Crystal record: Cs4HfZrBr12 (R-3m)

Cs4HfZrBr12 was built from Cs4HfZrI12 (R-3m; itself made from Cs2HfI6 by substitution) by replacing I by Br.

Our DFT code relaxed the cell in PBEsol, with our DFT code's soft PAW datasets, plane waves to 420 eV, Gaussian smearing of 0.02 eV. That geometry also served for the hybrid HSE06@PBE (GPAW) and r2SCAN (our DFT code). A copy was also relaxed with the machine-learned potential PET-OMat-S+D3(BJ).

Computing times, on virtual CPUs of a shared Intel Xeon (Granite Rapids) server
Method | k-points | One run
PBEsol (our DFT code) | 3×3×3 | 1.9 min on 1 CPU
r2SCAN (our DFT code) | 3×3×3 | 54 s on 1 CPU
HSE06@PBE (GPAW) | 2×2×2 | not given
PET-OMat-S+D3(BJ) | n/a | under 1 s on 1 CPU
One run is the wall time to compute the 18-atom cell from scratch, at fixed geometry with those k-points, plus any analysis of its bands, orbitals and charges, which differs between methods.

The formation energy's elemental references include the Br2 molecule.

data_Cs4HfZrBr12
_symmetry_space_group_name_H-M 'R-3m'
_symmetry_Int_Tables_number 166
_cell_length_a 7.633
_cell_length_b 7.633
_cell_length_c 37.366
_cell_angle_alpha 90
_cell_angle_beta 90
_cell_angle_gamma 120
loop_
_atom_site_label
_atom_site_fract_x
_atom_site_fract_y
_atom_site_fract_z
Zr1 0 0 0.5
Br1 0.0099 0.5049 0.1262
Br2 0.3214 0.1607 0.0402
Cs1 0 0 0.3749
Cs2 0 0 0.125
Hf1 0 0 0

Hf has 6 Br at 2.60 Å; Zr has 6 Br at 2.62 Å.

Property | Method and value
Band gap (eV) | PBEsol gives 2.80, HSE06@PBE gives 4.33, r2SCAN gives 3.24
Formation energy (eV/atom) | PBEsol gives −1.835, PET-OMat-S+D3(BJ) gives −1.975
Volume per atom (Å³) | PBEsol gives 34.92, PET-OMat-S+D3(BJ) gives 35.81
Bulk modulus (GPa) | PET-OMat-S+D3(BJ) gives 14

In PBEsol the gap is nearly direct; the valence edge is mainly Br p; the conduction edge is mainly Zr d.

At 0 K, PET-OMat-S+D3(BJ) finds no imaginary vibration in a supercell of 72 atoms.